Relaxed structures: V2ZnN

Films of V2ZnN with (11-20) faces were cut to different thicknesses. Each has the bulk's composition, and bare surfaces. Indices refer to the conventional cell of the ordered crystal (R-3m). The in-plane lattice was held at the bulk's, and all atoms relaxed.

V2ZnN (R-3m), relaxed in PBEsol:
{"group": "R-3m", "cell": {"a": 2.855, "c": 19.273}, "sites": [["N", "3b", 0, 0, 0.5], ["V", "6c", 0, 0, 0.2218], ["Zn", "3a", 0, 0, 0]]}

The (11-20) surface of V2ZnN (R-3m), 4.3 Å film, relaxed in r2SCAN:
12
Lattice="6.7 0.0127 0 -1.2311 4.8007 0 0 0 15.8541" pbc="T T F"
N 3.35 0.006 6.462
Zn -0.616 2.4 6.592
V 1.882 1.108 6.776
V 3.587 3.706 6.776
Zn 0 0 7.927
V 4.225 1.087 7.927
N 2.734 2.407 7.927
V 1.244 3.727 7.927
V 1.882 1.108 9.078
V 3.587 3.706 9.078
Zn -0.616 2.4 9.262
N 3.35 0.006 9.392

The (11-20) surface of V2ZnN (R-3m), 4.3 Å film, relaxed in PBEsol:
12
Lattice="6.6315 -0.001 0 -1.2282 4.7897 0 0 0 15.8541" pbc="T T F"
N 3.316 0 6.443
Zn -0.614 2.395 6.594
V 1.886 1.122 6.747
V 3.517 3.666 6.747
Zn 0 0 7.927
V 4.178 1.057 7.927
N 2.702 2.394 7.927
V 1.225 3.731 7.927
V 1.886 1.122 9.107
V 3.517 3.666 9.107
Zn -0.614 2.395 9.26
N 3.316 0 9.411

The (11-20) surface of V2ZnN (R-3m), 5.7 Å film, relaxed in r2SCAN:
16
Lattice="6.7 0.0127 0 -1.2311 4.8007 0 0 0 17.2812" pbc="T T F"
N 3.35 0.006 6.32
V 1.994 1.228 6.625
V 3.475 3.585 6.625
Zn -0.616 2.4 6.753
V 4.16 1.043 7.823
V 1.309 3.77 7.823
Zn 0 0 7.853
N 2.734 2.407 7.943
N 3.35 0.006 9.338
Zn -0.616 2.4 9.429
V 1.925 1.37 9.458
V 3.544 3.443 9.458
Zn 0 0 10.528
V 4.091 1.185 10.656
V 1.378 3.629 10.656
N 2.734 2.407 10.962

The (11-20) surface of V2ZnN (R-3m), 5.7 Å film, relaxed in PBEsol:
16
Lattice="6.6315 -0.001 0 -1.2282 4.7897 0 0 0 17.2812" pbc="T T F"
N 3.316 0 6.312
V 1.96 1.198 6.624
V 3.443 3.59 6.624
Zn -0.614 2.395 6.737
V 4.111 1.013 7.847
V 1.292 3.775 7.847
Zn 0 0 7.883
N 2.702 2.394 7.918
N 3.316 0 9.363
V 1.906 1.381 9.434
Zn -0.614 2.395 9.399
V 3.497 3.408 9.434
Zn 0 0 10.544
V 4.058 1.195 10.657
V 1.346 3.593 10.657
N 2.702 2.394 10.969

The (11-20) surface of V2ZnN (R-3m), 7.1 Å film, relaxed in r2SCAN:
20
Lattice="6.7 0.0127 0 -1.2311 4.8007 0 0 0 18.7083" pbc="T T F"
N 3.35 0.006 6.317
V 1.912 1.107 6.696
Zn -0.616 2.4 6.716
V 3.557 3.706 6.696
V 4.178 1.033 7.838
V 1.291 3.78 7.838
N 2.734 2.407 7.856
Zn 0 0 8.031
N 3.35 0.006 9.354
V 1.914 1.348 9.354
Zn -0.616 2.4 9.354
V 3.555 3.466 9.354
Zn 0 0 10.677
V 4.178 1.033 10.87
N 2.734 2.407 10.853
V 1.291 3.78 10.87
V 1.912 1.107 12.012
Zn -0.616 2.4 11.992
V 3.557 3.706 12.012
N 3.35 0.006 12.392

The (11-20) surface of V2ZnN (R-3m), 7.1 Å film, relaxed in PBEsol:
20
Lattice="6.6315 -0.001 0 -1.2282 4.7897 0 0 0 18.7083" pbc="T T F"
N 3.316 0 6.326
V 1.908 1.129 6.679
Zn -0.614 2.395 6.713
V 3.495 3.659 6.679
V 4.126 1.023 7.851
N 2.702 2.394 7.873
V 1.278 3.766 7.851
Zn 0 0 8.014
N 3.316 0 9.354
V 1.894 1.347 9.354
Zn -0.614 2.395 9.354
V 3.509 3.442 9.354
Zn 0 0 10.694
N 2.702 2.394 10.835
V 4.126 1.023 10.858
V 1.278 3.766 10.858
V 1.908 1.129 12.03
Zn -0.614 2.395 11.995
V 3.495 3.659 12.03
N 3.316 0 12.382

The (11-20) surface of V2ZnN (R-3m), 8.6 Å film, relaxed in r2SCAN:
24
Lattice="6.7 0.0127 0 -1.2311 4.8007 0 0 0 20.1353" pbc="T T F"
N 3.35 0.006 6.309
V 1.904 1.107 6.695
Zn -0.616 2.4 6.721
V 3.565 3.706 6.695
V 4.173 1.04 7.826
V 1.296 3.774 7.826
N 2.734 2.407 7.86
Zn 0 0 8.035
N 3.35 0.006 9.346
V 1.915 1.336 9.347
V 3.554 3.477 9.347
Zn -0.616 2.4 9.4
Zn 0 0 10.735
V 4.169 1.077 10.788
N 2.734 2.407 10.789
V 1.3 3.736 10.788
Zn -0.616 2.4 12.101
N 3.35 0.006 12.275
V 1.911 1.373 12.309
V 3.558 3.44 12.309
Zn 0 0 13.415
V 4.18 1.306 13.44
V 1.288 3.507 13.44
N 2.734 2.407 13.826

The (11-20) surface of V2ZnN (R-3m), 8.6 Å film, relaxed in PBEsol:
24
Lattice="6.6315 -0.001 0 -1.2282 4.7897 0 0 0 20.1353" pbc="T T F"
N 3.316 0 6.33
V 1.908 1.141 6.672
Zn -0.614 2.395 6.704
V 3.495 3.648 6.672
V 4.125 1.032 7.846
V 1.278 3.757 7.846
N 2.702 2.394 7.891
Zn 0 0 8.007
N 3.316 0 9.336
V 1.893 1.336 9.362
Zn -0.614 2.395 9.394
V 3.51 3.452 9.362
Zn 0 0 10.742
V 4.125 1.057 10.774
N 2.702 2.394 10.799
V 1.279 3.731 10.774
Zn -0.614 2.395 12.128
N 3.316 0 12.244
V 1.892 1.362 12.289
V 3.511 3.426 12.289
Zn 0 0 13.432
V 4.11 1.253 13.463
V 1.294 3.536 13.463
N 2.702 2.394 13.805
